Relaxed structures: OsCd2C6N6

In OsCd2C6N6, one N atom in 18 was replaced by O or S. All runs used one cell of 45 atoms, in which the atoms and the lattice relaxed.

OsCd2C6N6 (P-31m), relaxed in r2SCAN+rVV10:
{"group": "P-31m", "cell": {"a": 6.323, "c": 6.603}, "sites": [["C", "6k", 0, 0.252, 0.3161], ["Cd", "2c", "1/3", "2/3", 0], ["N", "6k", 0, 0.3902, 0.1973], ["Os", "1b", 0, 0, 0.5]]}

O substituting for N in OsCd2C6N6 (P-31m), 1 in 18, relaxed in r2SCAN:
45
Lattice="3.1907 -5.5475 -6.5779 -6.4073 0 -6.5903 3.1907 5.5475 -6.5779" pbc="T T T"
C -0.826 -1.399 -17.677
C -0.826 1.399 -17.677
C 1.57 0 -17.625
Os 0.035 0 -16.511
C 0.837 -1.375 -15.288
C -1.589 0 -15.275
C 0.837 1.375 -15.288
N -1.985 -3.418 -14.461
N 1.308 -2.109 -14.508
N -2.441 0 -14.47
N 1.308 2.109 -14.508
N -1.985 3.418 -14.461
N 3.926 0 -14.414
Cd 0.023 -3.576 -13.265
Cd 0.023 3.576 -13.265
Cd 3.201 -1.846 -13.128
Cd 3.201 1.846 -13.128
N -1.236 -2.186 -11.856
N 2.404 0 -11.851
N -1.236 2.186 -11.856
C -0.849 -1.404 -11.065
C 1.524 0 -11.072
C -0.849 1.404 -11.065
Os -0.072 0 -9.85
C 0.751 -1.386 -8.648
C -1.645 0 -8.592
C 0.751 1.386 -8.648
N 1.211 -2.141 -7.874
N 1.211 2.141 -7.874
N -2.481 0 -7.759
Cd 3.187 -1.837 -6.592
Cd 3.187 1.837 -6.592
N 1.922 -3.379 -5.257
N -1.266 -2.141 -5.3
N 2.443 0 -5.316
N -1.266 2.141 -5.3
N 1.922 3.379 -5.257
O -3.901 0 -5.196
C -0.83 -1.386 -4.511
C 1.571 0 -4.527
C -0.83 1.386 -4.511
Os -0.022 0 -3.298
C 0.792 -1.381 -2.088
C -1.597 0 -2.062
C 0.792 1.381 -2.088

O substituting for N in OsCd2C6N6 (P-31m), 1 in 18, relaxed in PBEsol:
45
Lattice="3.1658 -5.5165 -6.5945 -6.3523 0 -6.6045 3.1658 5.5165 -6.5945" pbc="T T T"
C -0.812 -1.386 -17.722
C -0.812 1.386 -17.722
C 1.581 0 -17.639
Os 0.035 0 -16.547
C 0.828 -1.362 -15.323
C -1.581 0 -15.32
C 0.828 1.362 -15.323
N -1.962 -3.403 -14.484
N 1.302 -2.089 -14.528
N -2.429 0 -14.502
N 1.302 2.089 -14.528
N -1.962 3.403 -14.484
N 3.9 0 -14.436
Cd 0.03 -3.542 -13.306
Cd 0.03 3.542 -13.306
Cd 3.18 -1.831 -13.16
Cd 3.18 1.831 -13.16
N -1.218 -2.166 -11.909
N 2.378 0 -11.89
N -1.218 2.166 -11.909
C -0.842 -1.391 -11.094
C 1.502 0 -11.095
C -0.842 1.391 -11.094
Os -0.082 0 -9.871
C 0.736 -1.372 -8.667
C 0.736 1.372 -8.667
C -1.638 0 -8.608
N 1.198 -2.121 -7.877
N 1.198 2.121 -7.877
N -2.467 0 -7.758
Cd 3.158 -1.828 -6.612
Cd 3.158 1.828 -6.612
N 1.914 -3.369 -5.294
N -1.253 -2.122 -5.332
N 2.426 0 -5.345
N -1.253 2.122 -5.332
N 1.914 3.369 -5.294
O -3.822 0 -5.154
C -0.819 -1.372 -4.526
C 1.559 0 -4.54
C -0.819 1.372 -4.526
Os -0.019 0 -3.309
C 0.787 -1.368 -2.095
C -1.58 0 -2.069
C 0.787 1.368 -2.095

O substituting for N in OsCd2C6N6 (P-31m), 1 in 18, relaxed in r2SCAN+rVV10:
45
Lattice="3.1713 -5.5044 -6.5638 -6.3697 0 -6.5768 3.1713 5.5044 -6.5638" pbc="T T T"
C -0.828 -1.402 -17.635
C 1.575 0 -17.592
C -0.828 1.402 -17.635
Os 0.037 0 -16.48
C 0.842 -1.378 -15.266
C 0.842 1.378 -15.266
C -1.583 0 -15.246
N 1.313 -2.119 -14.492
N 1.313 2.119 -14.492
N -1.964 -3.369 -14.441
N -2.436 0 -14.442
N 3.882 0 -14.389
N -1.964 3.369 -14.441
Cd 0.018 -3.549 -13.232
Cd 0.018 3.549 -13.232
Cd 3.18 -1.833 -13.1
Cd 3.18 1.833 -13.1
N -1.246 -2.198 -11.815
N 2.405 0 -11.821
N -1.246 2.198 -11.815
C -0.856 -1.408 -11.033
C 1.52 0 -11.047
C -0.856 1.408 -11.033
Os -0.076 0 -9.83
C 0.753 -1.385 -8.635
C -1.645 0 -8.574
C 0.753 1.385 -8.635
N 1.219 -2.142 -7.867
N 1.219 2.142 -7.867
N -2.483 0 -7.742
Cd 3.169 -1.824 -6.577
Cd 3.169 1.824 -6.577
N -1.275 -2.145 -5.28
N 2.449 0 -5.296
N -1.275 2.145 -5.28
N 1.896 -3.326 -5.231
O -3.854 0 -5.187
N 1.896 3.326 -5.231
C -0.834 -1.386 -4.497
C 1.571 0 -4.515
C -0.834 1.386 -4.497
Os -0.023 0 -3.293
C 0.792 -1.382 -2.09
C -1.598 0 -2.061
C 0.792 1.382 -2.09

S substituting for N in OsCd2C6N6 (P-31m), 1 in 18, spin-polarized, relaxed in r2SCAN:
45
Lattice="3.2717 -5.5844 -6.626 -6.4085 0 -6.5612 3.2717 5.5844 -6.626" pbc="T T T"
C -0.765 -1.406 -17.689
C -0.765 1.406 -17.689
C 1.566 0 -17.551
Os -0.027 0 -16.447
C 0.818 -1.364 -15.257
C 0.818 1.364 -15.257
C -1.652 0 -15.244
N -1.913 -3.39 -14.518
N 1.371 -2.099 -14.528
N 4.116 0 -14.53
N 1.371 2.099 -14.528
N -1.913 3.39 -14.518
Cd 0.125 -3.559 -13.33
Cd 0.125 3.559 -13.33
N -1.168 -2.085 -11.954
N 2.551 0 -11.951
N -1.168 2.085 -11.954
C -0.712 -1.362 -11.147
C 1.692 0 -11.149
C -0.712 1.362 -11.147
Os 0.098 0 -9.916
C 0.873 -1.397 -8.695
C -1.509 0 -8.686
C 0.873 1.397 -8.695
N 1.281 -2.172 -7.912
N -2.384 0 -7.901
N 3.886 0 -7.894
N 1.281 2.172 -7.912
Cd 0.084 -3.749 -6.618
Cd 3.24 -1.858 -6.609
Cd 3.24 1.858 -6.609
Cd 0.084 3.749 -6.618
N 2.032 -3.406 -5.314
N -1.078 -2.206 -5.321
N 2.516 0 -5.291
N -1.078 2.206 -5.321
N 2.032 3.406 -5.314
S -3.684 0 -5.183
C -0.703 -1.418 -4.537
C 1.642 0 -4.508
C -0.703 1.418 -4.537
Os 0.032 0 -3.302
C 0.805 -1.402 -2.092
C -1.567 0 -2.082
C 0.805 1.402 -2.092

S substituting for N in OsCd2C6N6 (P-31m), 1 in 18, spin-polarized, relaxed in PBEsol:
45
Lattice="3.2359 -5.5471 -6.6427 -6.3602 0 -6.5886 3.2359 5.5471 -6.6427" pbc="T T T"
C -0.762 -1.39 -17.755
C -0.762 1.39 -17.755
C 1.56 0 -17.598
Os -0.027 0 -16.51
C 0.798 -1.35 -15.306
C -1.64 0 -15.303
C 0.798 1.35 -15.306
N 1.338 -2.08 -14.552
N 4.056 0 -14.551
N 1.338 2.08 -14.552
N -1.923 -3.374 -14.548
N -2.5 0 -14.493
N -1.923 3.374 -14.548
Cd 0.1 -3.534 -13.379
Cd 0.1 3.534 -13.379
N -1.169 -2.068 -12.009
N 2.514 0 -11.993
N -1.169 2.068 -12.009
C -0.721 -1.348 -11.184
C 1.656 0 -11.178
C -0.721 1.348 -11.184
Os 0.077 0 -9.945
C 0.843 -1.381 -8.718
C -1.512 0 -8.709
C 0.843 1.381 -8.718
N 1.253 -2.149 -7.918
N -2.377 0 -7.902
N 1.253 2.149 -7.918
Cd 0.074 -3.724 -6.634
Cd 3.204 -1.842 -6.63
Cd 3.204 1.842 -6.63
Cd 0.074 3.724 -6.634
N 2.016 -3.389 -5.349
N -1.067 -2.195 -5.347
N 2.477 0 -5.329
N -1.067 2.195 -5.347
N 2.016 3.389 -5.349
S -3.621 0 -5.197
C -0.701 -1.407 -4.548
C 1.61 0 -4.526
C -0.701 1.407 -4.548
Os 0.02 0 -3.31
C 0.785 -1.388 -2.096
C -1.56 0 -2.086
C 0.785 1.388 -2.096

S substituting for N in OsCd2C6N6 (P-31m), 1 in 18, spin-polarized, relaxed in r2SCAN+rVV10:
45
Lattice="3.2544 -5.5521 -6.6075 -6.3659 0 -6.5386 3.2544 5.5521 -6.6075" pbc="T T T"
C -0.77 -1.409 -17.627
C -0.77 1.409 -17.627
C 1.562 0 -17.49
Os -0.037 0 -16.393
C 0.818 -1.365 -15.215
C -1.659 0 -15.199
C 0.818 1.365 -15.215
N -1.881 -3.35 -14.483
N 1.386 -2.104 -14.502
N 4.08 0 -14.501
N 1.386 2.104 -14.502
N -1.881 3.35 -14.483
Cd 0.135 -3.542 -13.289
Cd 0.135 3.542 -13.289
N -1.158 -2.096 -11.91
N 2.557 0 -11.912
N -1.158 2.096 -11.91
C -0.706 -1.365 -11.109
C 1.695 0 -11.112
C -0.706 1.365 -11.109
Os 0.101 0 -9.884
C 0.877 -1.399 -8.673
C -1.506 0 -8.659
C 0.877 1.399 -8.673
N 1.29 -2.183 -7.901
N -2.384 0 -7.876
N 3.83 0 -7.878
N 1.29 2.183 -7.901
Cd 0.087 -3.73 -6.603
Cd 3.225 -1.849 -6.587
Cd 3.225 1.849 -6.587
Cd 0.087 3.73 -6.603
N 2.008 -3.361 -5.288
N -1.083 -2.209 -5.3
N 2.54 0 -5.258
N -1.083 2.209 -5.3
N 2.008 3.361 -5.288
S -3.64 0 -5.14
C -0.698 -1.418 -4.523
C 1.654 0 -4.488
C -0.698 1.418 -4.523
Os 0.038 0 -3.295
C 0.81 -1.404 -2.092
C -1.563 0 -2.084
C 0.81 1.404 -2.092
